Relaxed structures: Pt2Ni2GeSi3

In Pt2Ni2GeSi3, every Ni atom was replaced by Co, Ru or Pd. Each began in the structure of Pt2Ni2GeSi3, and the atoms and the lattice relaxed within its symmetry.

Pt2Co2GeSi3 (Pm), relaxed in PBEsol (VASP):
{"group": "Pm", "cell": {"a": 5.249, "b": 3.449, "c": 5.934, "beta": 90.56}, "sites": [["Co", "1a", 0.0011, 0, 0.7967], ["Co", "1b", 0.9923, 0.5, 0.2066], ["Ge", "1b", 0.2854, 0.5, 0.92], ["Pt", "1a", 0.5085, 0, 0.6949], ["Pt", "1b", 0.4999, 0.5, 0.3008], ["Si", "1a", 0.1597, 0, 0.4197], ["Si", "1a", 0.7128, 0, 0.08], ["Si", "1b", 0.8404, 0.5, 0.5814]]}

Pt2Ru2GeSi3 (Pm), relaxed in PBEsol (VASP):
{"group": "Pm", "cell": {"a": 5.603, "b": 3.193, "c": 6.405, "beta": 90.2}, "sites": [["Ge", "1b", 0.3027, 0.5, 0.9379], ["Pt", "1a", 0.506, 0, 0.6951], ["Pt", "1b", 0.5, 0.5, 0.2975], ["Ru", "1a", 0.9972, 0, 0.796], ["Ru", "1b", 0.9951, 0.5, 0.2074], ["Si", "1a", 0.1719, 0, 0.4442], ["Si", "1a", 0.7004, 0, 0.0639], ["Si", "1b", 0.8266, 0.5, 0.558]]}

Pt2Pd2GeSi3 (Pm), relaxed in PBEsol (VASP):
{"group": "Pm", "cell": {"a": 5.595, "b": 3.572, "c": 6.03, "beta": 90.04}, "sites": [["Ge", "1b", 0.3186, 0.5, 0.0842], ["Pd", "1a", 0.9961, 0, 0.1912], ["Pd", "1b", 0.9944, 0.5, 0.8025], ["Pt", "1a", 0.5093, 0, 0.315], ["Pt", "1b", 0.501, 0.5, 0.6915], ["Si", "1a", 0.1838, 0, 0.5794], ["Si", "1a", 0.6786, 0, 0.9173], ["Si", "1b", 0.8183, 0.5, 0.4189]]}

Pt2Ru2GeSi3 (Pm), held on the lattice of Pt2Ni2GeSi3, relaxed in PBEsol (VASP):
{"group": "Pm", "cell": {"a": 5.322, "b": 3.505, "c": 5.892, "beta": 90.26}, "sites": [["Ge", "1b", 0.3112, 0.5, 0.9142], ["Pt", "1a", 0.5141, 0, 0.6906], ["Pt", "1b", 0.4913, 0.5, 0.3045], ["Ru", "1a", 0.0072, 0, 0.8061], ["Ru", "1b", 0.9857, 0.5, 0.1964], ["Si", "1a", 0.1587, 0, 0.4242], ["Si", "1a", 0.6919, 0, 0.0863], ["Si", "1b", 0.8401, 0.5, 0.5776]]}
